Relaxed structures: AgPt2BiO4

In AgPt2BiO4, every Bi atom was replaced by Sc, As, Y or Sb. Each began in the structure of AgPt2BiO4, and the atoms and the lattice relaxed within its symmetry.

AgPt2YO4 (Immm), held on the lattice of AgPt2BiO4, relaxed in PBEsol (VASP):
{"group": "Immm", "cell": {"a": 4.096, "b": 4.099, "c": 13.015}, "sites": [["Ag", "2d", 0, 0.5, 0], ["O", "4i", 0, 0, 0.0997], ["O", "4i", 0, 0, 0.4003], ["Pt", "4i", 0, 0, 0.25], ["Y", "2b", 0, 0.5, 0.5]]}
